Crystal record: La2Fe3AlSi (P21/c)

The starting structure is that of La2Ni3Si2 (P21/c), with Ni replaced by Fe, and the Si on one of its sites replaced by Al.

Method
VASP relaxed the atoms and the lattice in PBE, with PBE PAW potentials (Al, Si, Fe_pv, La), a 520 eV cutoff, Gaussian smearing of 0.1 eV and 4×4×2 k-points along the computed cell's own vectors. The spins are collinear and spin–orbit coupling is left out, so no moment has an orbital part. An atom's moment is the part within a sphere round it, so the atoms' moments needn't add up to the cell's. In a test, such moments on V to Ni lay typically 0.2 to 0.4 μB from measured ordered moments. In a test, a search of spin orders like the one below ended with antiparallel spins for three in four known antiferromagnets, and with parallel ones for seven in eight ferromagnets.

Computing times, on virtual CPUs of a shared Intel Xeon server
Method | k-points | Work | Runs | Total CPU time
PBE (VASP) | 4×4×2 | 1 cell of 28 atoms, relaxed | 5 | 15 h
A total includes any relaxation, mostly from another method's geometry, and further runs for band edges, spin states, other properties or references, whose cells and meshes can differ.

The PBE formation energy is against the pure elements, each relaxed by the same method, and has no fitted corrections. In a test on known compounds, such values lay typically 0.05 eV per atom from measured enthalpies, and over 0.18 in one case of ten. It doesn't show whether the crystal is stable against other compounds.

Results
Property | Method and value
Net spin moment of the 28-atom cell | PBE gives 20.62 μB
Formation energy | PBE gives −0.215 eV/atom
Volume | PBE gives 20.26 Å³ per atom

In PBE the state given has parallel spins, and no gap or one of under 0.1 eV. Its spins started with sizes of 3 μB on Fe. The crystal was first relaxed from a start with parallel spins, and two other patterns of signs were then tried at that geometry. The first state is the one given. The nearest other had antiparallel spins that cancel, and lay 39 meV per atom of Fe above it. An order that wasn't tried may lie lower. The relaxation kept the symmetry of the atoms and their starting spins. Any distortions of under 0.02 Å were then averaged out.

Structure
The crystal is monoclinic, P21/c (No. 14), with a = 7.047 Å, b = 6.356 Å, c = 12.674 Å, β = 91.8°. These and the sites are of the conventional cell, and the computed one has 28 atoms.

Element | Site | Position | Spin moment in PBE (μB)
Al | 4e | 0.0033, 0.3260, 0.3581 | −0.03
Si | 4e | 0.3818, 0.3247, 0.1036 | 0.02
Fe | 4e | 0.1457, 0.0944, 0.0324 | 1.85
Fe | 4e | 0.1553, 0.1438, 0.2139 | 1.88
Fe | 4e | 0.1578, 0.5030, 0.2061 | 1.96
La | 4e | 0.5019, 0.3300, 0.3568 | −0.13
La | 4e | 0.8205, 0.3496, 0.0858 | −0.14